Relaxed structures: VS2H

A uniaxial stress strained VS2H along [1-100]. Positive strain is tensile. Indices refer to the conventional cell of the ordered crystal (R3m). The atoms and the rest of the lattice relaxed, so that the only stress is the imposed one.

VS2H (R3m), relaxed in HSE06+D3 (VASP):
{"group": "R3m", "cell": {"a": 3.09, "c": 18.954}, "sites": [["H", "3a", 0, 0, 0.6668], ["S", "3a", 0, 0, 0.2517], ["S", "3a", 0, 0, 0.415], ["V", "3a", 0, 0, 0.9999]]}

VS2H (R3m), +1% uniaxial strain along [1-100], relaxed in HSE06+D3 (VASP):
{"group": "Cm", "cell": {"a": 5.405, "b": 3.081, "c": 6.558, "beta": 105.8}, "sites": [["H", "2a", 0.3331, 0, 0.9996], ["S", "2a", 0.0859, 0.5, 0.7552], ["S", "2a", 0.2476, 0.5, 0.2448], ["V", "2a", 0.0001, 0, 0.0001]]}

VS2H (R3m), +1% uniaxial strain along [1-100], relaxed in rVV10 (our DFT code):
{"group": "Cm", "cell": {"a": 5.551, "b": 3.164, "c": 6.488, "beta": 106.4}, "sites": [["H", "2a", 0.333, 0, 0.9994], ["S", "2a", 0.0826, 0.5, 0.7454], ["S", "2a", 0.2507, 0.5, 0.2547], ["V", "2a", 0.0003, 0, 0.0003]]}

VS2H (R3m), +1% uniaxial strain along [1-100], relaxed in r2SCAN+D3(BJ) (our DFT code):
{"group": "Cm", "cell": {"a": 5.462, "b": 3.113, "c": 6.428, "beta": 106.27}, "sites": [["H", "2a", 0.333, 0, 0.9994], ["S", "2a", 0.0834, 0.5, 0.7475], ["S", "2a", 0.25, 0.5, 0.2527], ["V", "2a", 0.0002, 0, 0.0003]]}

VS2H (R3m), +2% uniaxial strain along [1-100], relaxed in HSE06+D3 (VASP):
{"group": "Cm", "cell": {"a": 5.459, "b": 3.071, "c": 6.55, "beta": 105.86}, "sites": [["H", "2a", 0.3332, 0, 0.9996], ["S", "2a", 0.0864, 0.5, 0.7553], ["S", "2a", 0.2469, 0.5, 0.2448], ["V", "2a", 0.0001, 0, 0.0001]]}

VS2H (R3m), +2% uniaxial strain along [1-100], relaxed in rVV10 (our DFT code):
{"group": "Cm", "cell": {"a": 5.606, "b": 3.154, "c": 6.476, "beta": 106.46}, "sites": [["H", "2a", 0.333, 0, 0.9994], ["S", "2a", 0.0832, 0.5, 0.7453], ["S", "2a", 0.25, 0.5, 0.2548], ["V", "2a", 0.0004, 0, 0.0003]]}

VS2H (R3m), +2% uniaxial strain along [1-100], relaxed in r2SCAN+D3(BJ) (our DFT code):
{"group": "Cm", "cell": {"a": 5.516, "b": 3.103, "c": 6.419, "beta": 106.32}, "sites": [["H", "2a", 0.3331, 0, 0.9994], ["S", "2a", 0.0841, 0.5, 0.7474], ["S", "2a", 0.2493, 0.5, 0.2527], ["V", "2a", 0.0002, 0, 0.0003]]}

VS2H (R3m), +3% uniaxial strain along [1-100], relaxed in HSE06+D3 (VASP):
{"group": "Cm", "cell": {"a": 5.513, "b": 3.063, "c": 6.542, "beta": 105.95}, "sites": [["H", "2a", 0.3335, 0, 0.9996], ["S", "2a", 0.0868, 0.5, 0.7553], ["S", "2a", 0.2463, 0.5, 0.2447], ["V", "2a", 0, 0, 0.0001]]}

VS2H (R3m), +3% uniaxial strain along [1-100], relaxed in rVV10 (our DFT code):
{"group": "Cm", "cell": {"a": 5.661, "b": 3.145, "c": 6.464, "beta": 106.53}, "sites": [["H", "2a", 0.3332, 0, 0.9994], ["S", "2a", 0.0837, 0.5, 0.7451], ["S", "2a", 0.2493, 0.5, 0.255], ["V", "2a", 0.0004, 0, 0.0003]]}

VS2H (R3m), +3% uniaxial strain along [1-100], relaxed in r2SCAN+D3(BJ) (our DFT code):
{"group": "Cm", "cell": {"a": 5.57, "b": 3.095, "c": 6.409, "beta": 106.4}, "sites": [["H", "2a", 0.3333, 0, 0.9994], ["S", "2a", 0.0845, 0.5, 0.7474], ["S", "2a", 0.2486, 0.5, 0.2527], ["V", "2a", 0.0002, 0, 0.0003]]}

VS2H (R3m), +3% uniaxial strain along [1-100], other dimensions held, relaxed in HSE06+D3 (VASP):
{"group": "Cm", "cell": {"a": 5.513, "b": 3.09, "c": 6.582, "beta": 106.21}, "sites": [["H", "2a", 0.3336, 0, 0.9997], ["S", "2a", 0.0856, 0.5, 0.7569], ["S", "2a", 0.2475, 0.5, 0.2432], ["V", "2a", 0.5, 0.5, 0.0001]]}

VS2H (R3m), +3% uniaxial strain along [1-100], other dimensions held, relaxed in rVV10 (our DFT code):
{"group": "Cm", "cell": {"a": 5.661, "b": 3.173, "c": 6.516, "beta": 106.83}, "sites": [["H", "2a", 0.3333, 0, 0.9995], ["S", "2a", 0.0823, 0.5, 0.7471], ["S", "2a", 0.2507, 0.5, 0.253], ["V", "2a", 0.0003, 0, 0.0003]]}

VS2H (R3m), +3% uniaxial strain along [1-100], other dimensions held, relaxed in r2SCAN+D3(BJ) (our DFT code):
{"group": "Cm", "cell": {"a": 5.57, "b": 3.122, "c": 6.456, "beta": 106.71}, "sites": [["H", "2a", 0.3334, 0, 0.9994], ["S", "2a", 0.083, 0.5, 0.7492], ["S", "2a", 0.2501, 0.5, 0.2509], ["V", "2a", 0.0001, 0, 0.0003]]}
